Relaxed structures: Sr2Pd4As2SbP

In Sr2Pd4As2SbP, a fraction x of the Sb atoms was replaced by Bi. Every composition used one cell of 20 atoms with 2 of these sites, and the atoms and the lattice relaxed.

Sr2Pd4As2SbP (P4mm), relaxed in r2SCAN (VASP):
{"group": "P4mm", "cell": {"a": 4.411, "c": 10.432}, "sites": [["As", "1a", 0, 0, 0.6068], ["As", "1b", 0.5, 0.5, 0.1371], ["P", "1a", 0, 0, 0.3742], ["Pd", "2c", 0, 0.5, 0.2658], ["Pd", "2c", 0, 0.5, 0.733], ["Sb", "1b", 0.5, 0.5, 0.8751], ["Sr", "1a", 0, 0, 0.015], ["Sr", "1b", 0.5, 0.5, 0.4941]]}

Sr2Pd4As2SbP (P4mm), relaxed in PBE (VASP):
{"group": "P4mm", "cell": {"a": 4.449, "c": 10.478}, "sites": [["As", "1a", 0, 0, 0.6077], ["As", "1b", 0.5, 0.5, 0.1387], ["P", "1a", 0, 0, 0.3723], ["Pd", "2c", 0, 0.5, 0.2661], ["Pd", "2c", 0, 0.5, 0.7327], ["Sb", "1b", 0.5, 0.5, 0.8749], ["Sr", "1a", 0, 0, 0.0145], ["Sr", "1b", 0.5, 0.5, 0.4944]]}

Sr4Pd8As4BiSbP2 (I4mm), relaxed in PBE (VASP):
{"group": "I4mm", "cell": {"a": 6.303, "c": 21.2}, "sites": [["As", "2a", 0, 0, 0.0691], ["As", "2a", 0, 0, 0.5737], ["As", "4b", 0, 0.5, 0.3033], ["Bi", "2a", 0, 0, 0.4375], ["P", "4b", 0, 0.5, 0.1863], ["Pd", "8c", 0.2424, 0.2424, 0.8632], ["Pd", "8c", 0.2467, 0.2467, 0.1342], ["Sb", "2a", 0, 0, 0.938], ["Sr", "2a", 0, 0, 0.2482], ["Sr", "2a", 0, 0, 0.7452], ["Sr", "4b", 0, 0.5, 0.0099]]}

Sr2Pd4As2BiP (P4mm), relaxed in r2SCAN (VASP):
{"group": "P4mm", "cell": {"a": 4.406, "c": 10.762}, "sites": [["As", "1a", 0, 0, 0.6029], ["As", "1b", 0.5, 0.5, 0.1454], ["Bi", "1b", 0.5, 0.5, 0.876], ["P", "1a", 0, 0, 0.3755], ["Pd", "2c", 0, 0.5, 0.271], ["Pd", "2c", 0, 0.5, 0.7195], ["Sr", "1a", 0, 0, 0.0275], ["Sr", "1b", 0.5, 0.5, 0.4917]]}

Sr2Pd4As2BiP (P4mm), relaxed in PBE (VASP):
{"group": "P4mm", "cell": {"a": 4.442, "c": 10.838}, "sites": [["As", "1a", 0, 0, 0.6034], ["As", "1b", 0.5, 0.5, 0.1465], ["Bi", "1b", 0.5, 0.5, 0.8756], ["P", "1a", 0, 0, 0.3736], ["Pd", "2c", 0, 0.5, 0.2715], ["Pd", "2c", 0, 0.5, 0.7188], ["Sr", "1a", 0, 0, 0.0286], ["Sr", "1b", 0.5, 0.5, 0.4918]]}
